Ti2V2Ru3Co5 (P63/mmc)

The starting structure is that of TiCo2 (P63/mmc), with the Ti on one of its sites replaced by V, and the Co on one of its sites replaced by Ru.

Method
VASP relaxed the atoms and the lattice in PBE, with PBE PAW potentials (Ti_pv, V_pv, Co, Ru_pv), a 520 eV cutoff, Gaussian smearing of 0.1 eV and 6×6×2 k-points along the computed cell's own vectors. The spins are collinear and spin–orbit coupling is left out, so no moment has an orbital part. An atom's moment is the part within a sphere round it, so the atoms' moments needn't add up to the cell's. In a test, such moments on V to Ni lay typically 0.2 to 0.4 μB from measured ordered moments. In a test, a search of spin orders like the one below ended with antiparallel spins for three in four known antiferromagnets, and with parallel ones for seven in eight ferromagnets.

Computing times, on virtual CPUs of a shared Intel Xeon server
Method | k-points | Work | Runs | Total CPU time
PBE (VASP) | 6×6×2 | 1 cell of 24 atoms, relaxed | 4 | 7.7 h
A total includes any relaxation, mostly from another method's geometry, and further runs for band edges, spin states, other properties or references, whose cells and meshes can differ.

A machine-learned potential finds that the relaxed structure, once disturbed, distorts and gains about 117 meV per atom or more. The PBE formation energy is against the pure elements, each relaxed by the same method, and has no fitted corrections. In a test on known compounds, such values lay typically 0.05 eV per atom from measured enthalpies, and over 0.18 in one case of ten. It doesn't show whether the crystal is stable against other compounds.

Structure
The crystal is hexagonal (P63/mmc). Its 24-atom cell in extended XYZ format, in Å:
24
Lattice="4.9335 0 0 -2.4668 4.2726 0 0 0 15.16" pbc="T T T"
Ti 2.467 1.424 2.341
Ti 0 2.848 12.819
Ti 0 2.848 9.921
Ti 2.467 1.424 5.239
V 0 0 13.799
V 0 0 1.361
V 0 0 6.219
V 0 0 8.941
Co 2.467 1.424 13.135
Co 0 2.848 2.025
Co 0 2.848 5.555
Co 2.467 1.424 9.605
Co 2.467 2.933 11.37
Co 1.16 0.67 11.37
Co 3.773 0.67 11.37
Co 0 1.34 3.79
Co 1.306 3.603 3.79
Co -1.306 3.603 3.79
Ru 2.467 0 0
Ru -1.233 2.136 0
Ru 1.233 2.136 0
Ru 2.467 0 7.58
Ru -1.233 2.136 7.58
Ru 1.233 2.136 7.58

Spin moments in μB, in the same order of atoms:
PBE: −0.26 −0.26 −0.26 −0.26 0.35 0.35 0.35 0.35 1.10 1.10 1.10 1.10 1.12 1.12 1.12 1.12 1.12 1.12 −0.04 −0.04 −0.04 −0.04 −0.04 −0.04

Results
Net spin moment of the 24-atom cell: PBE gives 10.93 μB
Formation energy: PBE gives −0.050 eV/atom
Volume: PBE gives 13.31 Å³ per atom

In PBE the state given has parallel spins, and no gap or one of under 0.1 eV. Its spins started with sizes of 2.5 μB on V and 2.5 μB on Co. The crystal was first relaxed from a start with parallel spins, and two other patterns of signs were then tried at that geometry. The first state is the one given. The nearest other had antiparallel spins that cancel, and lay 5 meV per atom of Co above it. So small a difference leaves the true order open. The relaxation kept the symmetry of the atoms and their starting spins. Any distortions of under 0.02 Å were then averaged out.